Relaxed structures: CdZn2S2Te

Biaxial strain was applied to CdZn2S2Te in the (11-20) plane. Positive strain is tensile. Indices refer to the conventional cell of the ordered crystal (P3m1). The atoms and the rest of the lattice relaxed, so that the only stress is the imposed one.

CdZn2S2Te (P3m1), -1% biaxial strain in the (11-20) plane, relaxed in PBEsol (VASP):
{"group": "Cm", "cell": {"a": 6.935, "b": 4.085, "c": 19.942, "beta": 90.0}, "sites": [["Cd", "2a", 0.3355, 0, 0.166], ["Cd", "2a", 0.4958, 0.5, 0.6616], ["S", "2a", 0.1607, 0.5, 0.357], ["S", "2a", 0.1742, 0.5, 0.8919], ["S", "2a", 0.3352, 0, 0.0401], ["S", "2a", 0.4987, 0.5, 0.2105], ["Te", "2a", 0.3336, 0, 0.7306], ["Te", "2a", 0.4989, 0.5, 0.5246], ["Zn", "2a", 0.1625, 0.5, 0.4724], ["Zn", "2a", 0.17, 0.5, 0.0082], ["Zn", "2a", 0.3393, 0, 0.8611], ["Zn", "2a", 0.4957, 0.5, 0.326]]}

CdZn2S2Te (P3m1), -0.5% biaxial strain in the (11-20) plane, relaxed in PBEsol (VASP):
{"group": "Cm", "cell": {"a": 6.97, "b": 4.064, "c": 20.043, "beta": 90.0}, "sites": [["Cd", "2a", 0.3344, 0, 0.1659], ["Cd", "2a", 0.4983, 0.5, 0.6615], ["S", "2a", 0.1642, 0.5, 0.3574], ["S", "2a", 0.1694, 0.5, 0.892], ["S", "2a", 0.3335, 0, 0.0403], ["S", "2a", 0.4994, 0.5, 0.2107], ["Te", "2a", 0.0003, 0, 0.5247], ["Te", "2a", 0.3338, 0, 0.7306], ["Zn", "2a", 0.1654, 0.5, 0.4723], ["Zn", "2a", 0.1675, 0.5, 0.008], ["Zn", "2a", 0.3353, 0, 0.8608], ["Zn", "2a", 0.4984, 0.5, 0.3259]]}

CdZn2S2Te (P3m1), +0.5% biaxial strain in the (11-20) plane, relaxed in PBEsol (VASP):
{"group": "Cm", "cell": {"a": 7.04, "b": 4.024, "c": 20.244, "beta": 90.0}, "sites": [["Cd", "2a", 0.1676, 0.5, 0.8344], ["Cd", "2a", 0.4986, 0.5, 0.3388], ["S", "2a", 0.167, 0.5, 0.9594], ["S", "2a", 0.3308, 0, 0.642], ["S", "2a", 0.3361, 0, 0.1078], ["S", "2a", 0.4993, 0.5, 0.7889], ["Te", "2a", 0.0001, 0, 0.475], ["Te", "2a", 0.1674, 0.5, 0.2695], ["Zn", "2a", 0.1687, 0.5, 0.1397], ["Zn", "2a", 0.332, 0, 0.5277], ["Zn", "2a", 0.3343, 0, 0.9924], ["Zn", "2a", 0.4982, 0.5, 0.6744]]}

CdZn2S2Te (P3m1), +1% biaxial strain in the (11-20) plane, relaxed in PBEsol (VASP):
{"group": "Cm", "cell": {"a": 7.075, "b": 4.005, "c": 20.345, "beta": 90.0}, "sites": [["Cd", "2a", 0.1681, 0.5, 0.8345], ["Cd", "2a", 0.4974, 0.5, 0.339], ["S", "2a", 0.1684, 0.5, 0.9592], ["S", "2a", 0.3276, 0, 0.6418], ["S", "2a", 0.3396, 0, 0.1076], ["S", "2a", 0.4983, 0.5, 0.7887], ["Te", "2a", 0.1682, 0.5, 0.2695], ["Te", "2a", 0.4992, 0.5, 0.4749], ["Zn", "2a", 0.1716, 0.5, 0.1399], ["Zn", "2a", 0.3296, 0, 0.5278], ["Zn", "2a", 0.3363, 0, 0.9925], ["Zn", "2a", 0.4956, 0.5, 0.6745]]}

CdZn2S2Te (P3m1), +1% biaxial strain in the (11-20) plane, other dimensions held, relaxed in PBEsol (VASP):
{"group": "Cm", "cell": {"a": 7.075, "b": 4.044, "c": 20.345, "beta": 90.0}, "sites": [["Cd", "2a", 0.1675, 0.5, 0.8343], ["Cd", "2a", 0.4989, 0.5, 0.3387], ["S", "2a", 0.1671, 0.5, 0.9592], ["S", "2a", 0.3307, 0, 0.6418], ["S", "2a", 0.3361, 0, 0.1077], ["S", "2a", 0.4992, 0.5, 0.7889], ["Te", "2a", 0, 0, 0.475], ["Te", "2a", 0.1677, 0.5, 0.2698], ["Zn", "2a", 0.1688, 0.5, 0.14], ["Zn", "2a", 0.3319, 0, 0.5276], ["Zn", "2a", 0.3342, 0, 0.9926], ["Zn", "2a", 0.498, 0.5, 0.6745]]}
